Relaxed structures: InGa7Te3Se5

In InGa7Te3Se5, one Se atom in 15 (site 3 of 5) was replaced by P or S. All runs used one cell of 48 atoms, in which the atoms and the lattice relaxed.

InGa7Te3Se5 (P3m1), relaxed in r2SCAN+D3(BJ):
{"group": "P3m1", "cell": {"a": 3.91, "c": 33.091}, "sites": [["Ga", "1b", "1/3", "2/3", 0.0849], ["Ga", "1b", "1/3", "2/3", 0.1579], ["Ga", "1b", "1/3", "2/3", 0.5965], ["Ga", "1b", "1/3", "2/3", 0.6698], ["Ga", "1c", "2/3", "1/3", 0.3349], ["Ga", "1c", "2/3", "1/3", 0.8342], ["Ga", "1c", "2/3", "1/3", 0.9078], ["In", "1c", "2/3", "1/3", 0.4139], ["Se", "1b", "1/3", "2/3", 0.3019], ["Se", "1b", "1/3", "2/3", 0.454], ["Se", "1b", "1/3", "2/3", 0.8016], ["Se", "1b", "1/3", "2/3", 0.9406], ["Se", "1c", "2/3", "1/3", 0.7026], ["Te", "1c", "2/3", "1/3", 0.0448], ["Te", "1c", "2/3", "1/3", 0.198], ["Te", "1c", "2/3", "1/3", 0.5565]]}

InGa7Te3Se5 (P3m1), relaxed in rVV10:
{"group": "P3m1", "cell": {"a": 4.007, "c": 32.898}, "sites": [["Ga", "1b", "1/3", "2/3", 0.0911], ["Ga", "1b", "1/3", "2/3", 0.1667], ["Ga", "1b", "1/3", "2/3", 0.6662], ["Ga", "1c", "2/3", "1/3", 0.3292], ["Ga", "1c", "2/3", "1/3", 0.4045], ["Ga", "1c", "2/3", "1/3", 0.8411], ["Ga", "1c", "2/3", "1/3", 0.9161], ["In", "1b", "1/3", "2/3", 0.5852], ["Se", "1b", "1/3", "2/3", 0.2955], ["Se", "1c", "2/3", "1/3", 0.0574], ["Se", "1c", "2/3", "1/3", 0.2002], ["Se", "1c", "2/3", "1/3", 0.5443], ["Se", "1c", "2/3", "1/3", 0.7001], ["Te", "1b", "1/3", "2/3", 0.4454], ["Te", "1b", "1/3", "2/3", 0.8001], ["Te", "1b", "1/3", "2/3", 0.957]]}

InGa7Te3Se5 (P3m1), relaxed in r2SCAN+D4:
{"group": "P3m1", "cell": {"a": 3.913, "c": 33.224}, "sites": [["Ga", "1b", "1/3", "2/3", 0.0923], ["Ga", "1b", "1/3", "2/3", 0.1657], ["Ga", "1b", "1/3", "2/3", 0.665], ["Ga", "1c", "2/3", "1/3", 0.3301], ["Ga", "1c", "2/3", "1/3", 0.4032], ["Ga", "1c", "2/3", "1/3", 0.8423], ["Ga", "1c", "2/3", "1/3", 0.9151], ["In", "1b", "1/3", "2/3", 0.5863], ["Se", "1b", "1/3", "2/3", 0.2975], ["Se", "1c", "2/3", "1/3", 0.0596], ["Se", "1c", "2/3", "1/3", 0.1982], ["Se", "1c", "2/3", "1/3", 0.5464], ["Se", "1c", "2/3", "1/3", 0.6979], ["Te", "1b", "1/3", "2/3", 0.443], ["Te", "1b", "1/3", "2/3", 0.8023], ["Te", "1b", "1/3", "2/3", 0.955]]}

InGa7Te3Se5 (P3m1), relaxed in HSE06+D3(BJ):
{"group": "P3m1", "cell": {"a": 3.872, "c": 32.171}, "sites": [["Ga", "1b", "1/3", "2/3", 0.0906], ["Ga", "1b", "1/3", "2/3", 0.1663], ["Ga", "1b", "1/3", "2/3", 0.6662], ["Ga", "1c", "2/3", "1/3", 0.3298], ["Ga", "1c", "2/3", "1/3", 0.4052], ["Ga", "1c", "2/3", "1/3", 0.8409], ["Ga", "1c", "2/3", "1/3", 0.9158], ["In", "1b", "1/3", "2/3", 0.5853], ["Se", "1b", "1/3", "2/3", 0.2959], ["Se", "1c", "2/3", "1/3", 0.0566], ["Se", "1c", "2/3", "1/3", 0.2], ["Se", "1c", "2/3", "1/3", 0.5441], ["Se", "1c", "2/3", "1/3", 0.7003], ["Te", "1b", "1/3", "2/3", 0.4465], ["Te", "1b", "1/3", "2/3", 0.7994], ["Te", "1b", "1/3", "2/3", 0.9572]]}

P substituting for Se (site 3 of 5) in InGa7Te3Se5 (P3m1), 1 in 15, spin-polarized, relaxed in r2SCAN+D3(BJ):
{"group": "P31m", "cell": {"a": 6.777, "c": 32.672}, "sites": [["Ga", "1a", 0, 0, 0.0822], ["Ga", "1a", 0, 0, 0.1561], ["Ga", "1a", 0, 0, 0.5989], ["Ga", "1a", 0, 0, 0.6732], ["Ga", "2b", "1/3", "2/3", 0.0822], ["Ga", "2b", "1/3", "2/3", 0.1562], ["Ga", "2b", "1/3", "2/3", 0.5989], ["Ga", "2b", "1/3", "2/3", 0.6732], ["Ga", "3c", 0, 0.6667, 0.3346], ["Ga", "3c", 0, 0.6679, 0.9066], ["Ga", "3c", 0, 0.6844, 0.8313], ["In", "3c", 0, 0.6667, 0.4146], ["P", "1a", 0, 0, 0.8016], ["Se", "1a", 0, 0, 0.3012], ["Se", "1a", 0, 0, 0.4551], ["Se", "1a", 0, 0, 0.9408], ["Se", "2b", "1/3", "2/3", 0.3012], ["Se", "2b", "1/3", "2/3", 0.4551], ["Se", "2b", "1/3", "2/3", 0.8031], ["Se", "2b", "1/3", "2/3", 0.9398], ["Se", "3c", 0, 0.6671, 0.7061], ["Te", "3c", 0, 0.6665, 0.0418], ["Te", "3c", 0, 0.6666, 0.5584], ["Te", "3c", 0, 0.6668, 0.1968]]}

P substituting for Se (site 3 of 5) in InGa7Te3Se5 (P3m1), 1 in 15, spin-polarized, relaxed in rVV10:
{"group": "P31m", "cell": {"a": 6.934, "c": 32.666}, "sites": [["Ga", "1a", 0, 0, 0.0817], ["Ga", "1a", 0, 0, 0.1573], ["Ga", "1a", 0, 0, 0.5974], ["Ga", "1a", 0, 0, 0.6733], ["Ga", "2b", "1/3", "2/3", 0.0818], ["Ga", "2b", "1/3", "2/3", 0.1574], ["Ga", "2b", "1/3", "2/3", 0.5974], ["Ga", "2b", "1/3", "2/3", 0.6734], ["Ga", "3c", 0, 0.6667, 0.3338], ["Ga", "3c", 0, 0.6675, 0.9078], ["Ga", "3c", 0, 0.6867, 0.8309], ["In", "3c", 0, 0.6667, 0.4154], ["P", "1a", 0, 0, 0.7998], ["Se", "1a", 0, 0, 0.2995], ["Se", "1a", 0, 0, 0.4566], ["Se", "1a", 0, 0, 0.943], ["Se", "2b", "1/3", "2/3", 0.2995], ["Se", "2b", "1/3", "2/3", 0.4566], ["Se", "2b", "1/3", "2/3", 0.802], ["Se", "2b", "1/3", "2/3", 0.9421], ["Se", "3c", 0, 0.6671, 0.7071], ["Te", "3c", 0, 0.6665, 0.0406], ["Te", "3c", 0, 0.6666, 0.5562], ["Te", "3c", 0, 0.6667, 0.1987]]}

P substituting for Se (site 3 of 5) in InGa7Te3Se5 (P3m1), 1 in 15, spin-polarized, relaxed in r2SCAN+D4:
{"group": "P31m", "cell": {"a": 6.783, "c": 32.796}, "sites": [["Ga", "1a", 0, 0, 0.3266], ["Ga", "1a", 0, 0, 0.4006], ["Ga", "1a", 0, 0, 0.8442], ["Ga", "1a", 0, 0, 0.9179], ["Ga", "2b", "1/3", "2/3", 0.3265], ["Ga", "2b", "1/3", "2/3", 0.4006], ["Ga", "2b", "1/3", "2/3", 0.8441], ["Ga", "2b", "1/3", "2/3", 0.9179], ["Ga", "3c", 0, 0.6667, 0.6653], ["Ga", "3c", 0, 0.6679, 0.0936], ["Ga", "3c", 0, 0.6845, 0.1686], ["In", "3c", 0, 0.6667, 0.5855], ["P", "1a", 0, 0, 0.1982], ["Se", "1a", 0, 0, 0.0596], ["Se", "1a", 0, 0, 0.5452], ["Se", "1a", 0, 0, 0.6986], ["Se", "2b", "1/3", "2/3", 0.0605], ["Se", "2b", "1/3", "2/3", 0.1967], ["Se", "2b", "1/3", "2/3", 0.5452], ["Se", "2b", "1/3", "2/3", 0.6986], ["Se", "3c", 0, 0.6671, 0.2938], ["Te", "3c", 0, 0.6665, 0.9582], ["Te", "3c", 0, 0.6666, 0.4409], ["Te", "3c", 0, 0.6667, 0.8037]]}

S substituting for Se (site 3 of 5) in InGa7Te3Se5 (P3m1), 1 in 15, relaxed in r2SCAN+D3(BJ):
{"group": "P31m", "cell": {"a": 6.76, "c": 33.036}, "sites": [["Ga", "1a", 0, 0, 0.3295], ["Ga", "1a", 0, 0, 0.403], ["Ga", "1a", 0, 0, 0.8425], ["Ga", "1a", 0, 0, 0.9156], ["Ga", "2b", "1/3", "2/3", 0.3294], ["Ga", "2b", "1/3", "2/3", 0.4029], ["Ga", "2b", "1/3", "2/3", 0.8425], ["Ga", "2b", "1/3", "2/3", 0.9156], ["Ga", "3c", 0, 0.3253, 0.1665], ["Ga", "3c", 0, 0.3312, 0.0927], ["Ga", "3c", 0, 0.3333, 0.6652], ["In", "3c", 0, 0.3333, 0.5861], ["S", "1a", 0, 0, 0.1952], ["Se", "1a", 0, 0, 0.059], ["Se", "1a", 0, 0, 0.5458], ["Se", "1a", 0, 0, 0.6984], ["Se", "2b", "1/3", "2/3", 0.0602], ["Se", "2b", "1/3", "2/3", 0.1987], ["Se", "2b", "1/3", "2/3", 0.5458], ["Se", "2b", "1/3", "2/3", 0.6984], ["Se", "3c", 0, 0.3329, 0.2965], ["Te", "3c", 0, 0.3333, 0.8022], ["Te", "3c", 0, 0.3334, 0.9558], ["Te", "3c", 0, 0.3335, 0.4431]]}

S substituting for Se (site 3 of 5) in InGa7Te3Se5 (P3m1), 1 in 15, relaxed in rVV10:
{"group": "P31m", "cell": {"a": 6.928, "c": 32.858}, "sites": [["Ga", "1a", 0, 0, 0.0834], ["Ga", "1a", 0, 0, 0.1585], ["Ga", "1a", 0, 0, 0.5962], ["Ga", "1a", 0, 0, 0.6716], ["Ga", "2b", "1/3", "2/3", 0.0835], ["Ga", "2b", "1/3", "2/3", 0.1586], ["Ga", "2b", "1/3", "2/3", 0.5962], ["Ga", "2b", "1/3", "2/3", 0.6717], ["Ga", "3c", 0, 0.6667, 0.3339], ["Ga", "3c", 0, 0.6689, 0.9081], ["Ga", "3c", 0, 0.6751, 0.8323], ["In", "3c", 0, 0.6667, 0.415], ["S", "1a", 0, 0, 0.8031], ["Se", "1a", 0, 0, 0.2999], ["Se", "1a", 0, 0, 0.4561], ["Se", "1a", 0, 0, 0.9427], ["Se", "2b", "1/3", "2/3", 0.2999], ["Se", "2b", "1/3", "2/3", 0.4561], ["Se", "2b", "1/3", "2/3", 0.7992], ["Se", "2b", "1/3", "2/3", 0.9414], ["Se", "3c", 0, 0.667, 0.7054], ["Te", "3c", 0, 0.6664, 0.0424], ["Te", "3c", 0, 0.6666, 0.5552], ["Te", "3c", 0, 0.6668, 0.1997]]}

S substituting for Se (site 3 of 5) in InGa7Te3Se5 (P3m1), 1 in 15, relaxed in r2SCAN+D4:
{"group": "P31m", "cell": {"a": 6.765, "c": 33.175}, "sites": [["Ga", "1a", 0, 0, 0.3294], ["Ga", "1a", 0, 0, 0.4026], ["Ga", "1a", 0, 0, 0.8427], ["Ga", "1a", 0, 0, 0.9156], ["Ga", "2b", "1/3", "2/3", 0.3293], ["Ga", "2b", "1/3", "2/3", 0.4025], ["Ga", "2b", "1/3", "2/3", 0.8427], ["Ga", "2b", "1/3", "2/3", 0.9155], ["Ga", "3c", 0, 0.6667, 0.6651], ["Ga", "3c", 0, 0.6688, 0.093], ["Ga", "3c", 0, 0.6746, 0.1665], ["In", "3c", 0, 0.6667, 0.5862], ["S", "1a", 0, 0, 0.195], ["Se", "1a", 0, 0, 0.0594], ["Se", "1a", 0, 0, 0.5462], ["Se", "1a", 0, 0, 0.6981], ["Se", "2b", "1/3", "2/3", 0.0606], ["Se", "2b", "1/3", "2/3", 0.1986], ["Se", "2b", "1/3", "2/3", 0.5462], ["Se", "2b", "1/3", "2/3", 0.6981], ["Se", "3c", 0, 0.6671, 0.2965], ["Te", "3c", 0, 0.6665, 0.9556], ["Te", "3c", 0, 0.6665, 0.4425], ["Te", "3c", 0, 0.6667, 0.8026]]}

S substituting for Se (site 3 of 5) in InGa7Te3Se5 (P3m1), 1 in 15, relaxed in HSE06+D3(BJ):
{"group": "P31m", "cell": {"a": 6.695, "c": 32.138}, "sites": [["Ga", "1a", 0, 0, 0.0836], ["Ga", "1a", 0, 0, 0.1587], ["Ga", "1a", 0, 0, 0.5955], ["Ga", "1a", 0, 0, 0.6708], ["Ga", "2b", "1/3", "2/3", 0.0838], ["Ga", "2b", "1/3", "2/3", 0.1588], ["Ga", "2b", "1/3", "2/3", 0.5956], ["Ga", "2b", "1/3", "2/3", 0.671], ["Ga", "3c", 0, 0.6667, 0.3339], ["Ga", "3c", 0, 0.669, 0.9086], ["Ga", "3c", 0, 0.6749, 0.8328], ["In", "3c", 0, 0.6667, 0.4149], ["S", "1a", 0, 0, 0.803], ["Se", "1a", 0, 0, 0.2997], ["Se", "1a", 0, 0, 0.4563], ["Se", "1a", 0, 0, 0.9435], ["Se", "2b", "1/3", "2/3", 0.2997], ["Se", "2b", "1/3", "2/3", 0.4563], ["Se", "2b", "1/3", "2/3", 0.7996], ["Se", "2b", "1/3", "2/3", 0.9422], ["Se", "3c", 0, 0.6672, 0.7049], ["Te", "3c", 0, 0.6664, 0.0422], ["Te", "3c", 0, 0.6665, 0.554], ["Te", "3c", 0, 0.6668, 0.2004]]}
